Relaxed structures: VIr

Superlattices of VIr and TaIr were built with (001) interfaces. Each has n planes of V and then n of Ta, and n was varied. Each stands free: its atoms and lattice relaxed, so the two kinds of layer share one in-plane lattice. The two pure crystals are given unstrained, in the same structure.

VIr (P4/mmm), relaxed in SOGGA (VASP):
{"group": "P4/mmm", "cell": {"a": 2.712, "c": 3.634}, "sites": [["Ir", "1d", 0.5, 0.5, 0.5], ["V", "1a", 0, 0, 0]]}

VIr (P4/mmm), relaxed in TPSS (VASP):
{"group": "P4/mmm", "cell": {"a": 2.737, "c": 3.652}, "sites": [["Ir", "1d", 0.5, 0.5, 0.5], ["V", "1a", 0, 0, 0]]}

TaVIr2 (P4/mmm), 1 + 1 superlattice, relaxed in r2SCAN (VASP):
{"group": "P4/mmm", "cell": {"a": 2.828, "c": 7.39}, "sites": [["Ir", "2h", 0.5, 0.5, 0.272], ["Ta", "1a", 0, 0, 0], ["V", "1b", 0, 0, 0.5]]}

TaVIr2 (P4/mmm), 1 + 1 superlattice, relaxed in PBEsol (GPAW):
{"group": "P4/mmm", "cell": {"a": 2.803, "c": 7.396}, "sites": [["Ir", "2h", 0.5, 0.5, 0.2699], ["Ta", "1a", 0, 0, 0], ["V", "1b", 0, 0, 0.5]]}

TaVIr2 (P4/mmm), 1 + 1 superlattice, relaxed in SOGGA (VASP):
{"group": "P4/mmm", "cell": {"a": 2.798, "c": 7.363}, "sites": [["Ir", "2h", 0.5, 0.5, 0.2706], ["Ta", "1a", 0, 0, 0], ["V", "1b", 0, 0, 0.5]]}

TaVIr2 (P4/mmm), 1 + 1 superlattice, relaxed in TPSS (VASP):
{"group": "P4/mmm", "cell": {"a": 2.821, "c": 7.42}, "sites": [["Ir", "2h", 0.5, 0.5, 0.2703], ["Ta", "1a", 0, 0, 0], ["V", "1b", 0, 0, 0.5]]}

TaVIr2 (P4/mmm), 2 + 2 superlattice, relaxed in r2SCAN (VASP):
{"group": "P4/mmm", "cell": {"a": 2.817, "c": 14.912}, "sites": [["Ir", "1c", 0.5, 0.5, 0], ["Ir", "1d", 0.5, 0.5, 0.5], ["Ir", "2h", 0.5, 0.5, 0.2662], ["Ta", "2g", 0, 0, 0.1309], ["V", "2g", 0, 0, 0.3811]]}

TaVIr2 (P4/mmm), 2 + 2 superlattice, relaxed in PBEsol (GPAW):
{"group": "P4/mmm", "cell": {"a": 2.796, "c": 14.892}, "sites": [["Ir", "1c", 0.5, 0.5, 0], ["Ir", "1d", 0.5, 0.5, 0.5], ["Ir", "2h", 0.5, 0.5, 0.2656], ["Ta", "2g", 0, 0, 0.1308], ["V", "2g", 0, 0, 0.381]]}

TaVIr2 (P4/mmm), 2 + 2 superlattice, relaxed in SOGGA (VASP):
{"group": "P4/mmm", "cell": {"a": 2.789, "c": 14.835}, "sites": [["Ir", "1c", 0.5, 0.5, 0], ["Ir", "1d", 0.5, 0.5, 0.5], ["Ir", "2h", 0.5, 0.5, 0.2661], ["Ta", "2g", 0, 0, 0.131], ["V", "2g", 0, 0, 0.3812]]}

TaVIr2 (P4/mmm), 3 + 3 superlattice, relaxed in r2SCAN (VASP):
{"group": "P4/mmm", "cell": {"a": 2.816, "c": 22.387}, "sites": [["Ir", "2h", 0.5, 0.5, 0.0876], ["Ir", "2h", 0.5, 0.5, 0.2648], ["Ir", "2h", 0.5, 0.5, 0.4202], ["Ta", "1a", 0, 0, 0], ["Ta", "2g", 0, 0, 0.1748], ["V", "1b", 0, 0, 0.5], ["V", "2g", 0, 0, 0.3413]]}

TaVIr2 (P4/mmm), 3 + 3 superlattice, relaxed in PBEsol (GPAW):
{"group": "P4/mmm", "cell": {"a": 2.794, "c": 22.385}, "sites": [["Ir", "2h", 0.5, 0.5, 0.0876], ["Ir", "2h", 0.5, 0.5, 0.2643], ["Ir", "2h", 0.5, 0.5, 0.4204], ["Ta", "1a", 0, 0, 0], ["Ta", "2g", 0, 0, 0.1748], ["V", "1b", 0, 0, 0.5], ["V", "2g", 0, 0, 0.3412]]}

TaVIr2 (P4/mmm), 3 + 3 superlattice, relaxed in SOGGA (VASP):
{"group": "P4/mmm", "cell": {"a": 2.787, "c": 22.3}, "sites": [["Ir", "2h", 0.5, 0.5, 0.0877], ["Ir", "2h", 0.5, 0.5, 0.2647], ["Ir", "2h", 0.5, 0.5, 0.4205], ["Ta", "1a", 0, 0, 0], ["Ta", "2g", 0, 0, 0.175], ["V", "1b", 0, 0, 0.5], ["V", "2g", 0, 0, 0.3414]]}

TaVIr2 (P4/mmm), 4 + 4 superlattice, relaxed in r2SCAN (VASP):
{"group": "P4/mmm", "cell": {"a": 2.815, "c": 29.881}, "sites": [["Ir", "1c", 0.5, 0.5, 0], ["Ir", "1d", 0.5, 0.5, 0.5], ["Ir", "2h", 0.5, 0.5, 0.1313], ["Ir", "2h", 0.5, 0.5, 0.2642], ["Ir", "2h", 0.5, 0.5, 0.3809], ["Ta", "2g", 0, 0, 0.0657], ["Ta", "2g", 0, 0, 0.1967], ["V", "2g", 0, 0, 0.3216], ["V", "2g", 0, 0, 0.4404]]}

TaVIr2 (P4/mmm), 4 + 4 superlattice, relaxed in PBEsol (GPAW):
{"group": "P4/mmm", "cell": {"a": 2.789, "c": 29.948}, "sites": [["Ir", "1c", 0.5, 0.5, 0], ["Ir", "1d", 0.5, 0.5, 0.5], ["Ir", "2h", 0.5, 0.5, 0.1312], ["Ir", "2h", 0.5, 0.5, 0.2637], ["Ir", "2h", 0.5, 0.5, 0.3809], ["Ta", "2g", 0, 0, 0.0657], ["Ta", "2g", 0, 0, 0.1965], ["V", "2g", 0, 0, 0.3214], ["V", "2g", 0, 0, 0.4404]]}

TaVIr2 (P4/mmm), 4 + 4 superlattice, relaxed in SOGGA (VASP):
{"group": "P4/mmm", "cell": {"a": 2.784, "c": 29.814}, "sites": [["Ir", "1c", 0.5, 0.5, 0], ["Ir", "1d", 0.5, 0.5, 0.5], ["Ir", "2h", 0.5, 0.5, 0.1314], ["Ir", "2h", 0.5, 0.5, 0.2641], ["Ir", "2h", 0.5, 0.5, 0.381], ["Ta", "2g", 0, 0, 0.0658], ["Ta", "2g", 0, 0, 0.1968], ["V", "2g", 0, 0, 0.3217], ["V", "2g", 0, 0, 0.4405]]}

TaIr (P4/mmm), relaxed in r2SCAN (VASP):
{"group": "P4/mmm", "cell": {"a": 2.872, "c": 3.854}, "sites": [["Ir", "1d", 0.5, 0.5, 0.5], ["Ta", "1a", 0, 0, 0]]}

TaIr (P4/mmm), relaxed in PBEsol (GPAW):
{"group": "P4/mmm", "cell": {"a": 2.852, "c": 3.842}, "sites": [["Ir", "1d", 0.5, 0.5, 0.5], ["Ta", "1a", 0, 0, 0]]}

TaIr (P4/mmm), relaxed in SOGGA (VASP):
{"group": "P4/mmm", "cell": {"a": 2.846, "c": 3.832}, "sites": [["Ir", "1d", 0.5, 0.5, 0.5], ["Ta", "1a", 0, 0, 0]]}

TaIr (P4/mmm), relaxed in TPSS (VASP):
{"group": "P4/mmm", "cell": {"a": 2.87, "c": 3.86}, "sites": [["Ir", "1d", 0.5, 0.5, 0.5], ["Ta", "1a", 0, 0, 0]]}
